TaWRh3Cu (R3m)

This crystal was built from TaWCo3Cu (R3m; itself made from TaCo2 by substitution) by replacing Co by Rh.

How was it computed?
We optimised the atoms and lattice with plane-wave LDA in VASP, keeping the symmetry. For comparison we relaxed it with the machine-learned potential MACE-MPA-0.

Computing times, on virtual CPUs of a shared server
Method | k-points | One run
LDA (VASP) | 10×10×10 | 4.4 min on 1 CPU
r2SCAN (VASP) | 10×10×10 | 5.2 min on 4 CPUs
MACE-MPA-0 | n/a | under 1 s on 1 CPU
One run is the wall time to compute the 6-atom cell from scratch, at fixed geometry with those k-points, plus any analysis of its bands, orbitals and charges, which differs between methods.

A machine-learned potential finds that this structure, once disturbed, distorts and gains at least 80 meV per atom. The density of states is a broadened average over interpolated bands, and can be 20% or more from the value at the Fermi level itself.

What does the calculation predict?
Property | LDA | MACE-MPA-0
Formation energy (eV/atom) | 0.012 | 0.035
Volume per atom (Å³) | 14.09 | 14.82
Density of states at E_F (states/eV per atom) | 1.06 | n/a

It has no band gap in LDA, and the states at the Fermi level are mainly Rh d and W d.

What is known of its stability?
At 0 K, MACE-MPA-0 finds it unstable, with imaginary vibration at the zone centre (down to 91i cm⁻¹).

Where are the atoms?
The crystal is trigonal (R3m). Its primitive cell in extended XYZ format, in Å:
6
Lattice="2.5304 -1.4609 3.8112 0 2.9219 3.8112 -2.5304 -1.4609 3.8112" pbc="T T T"
Rh 1.263 -0.729 6.17
Rh 0 1.459 6.17
Rh -1.263 -0.729 6.17
Cu 0 0 4.26
Ta 0 0 8.632
W 0 0 0.041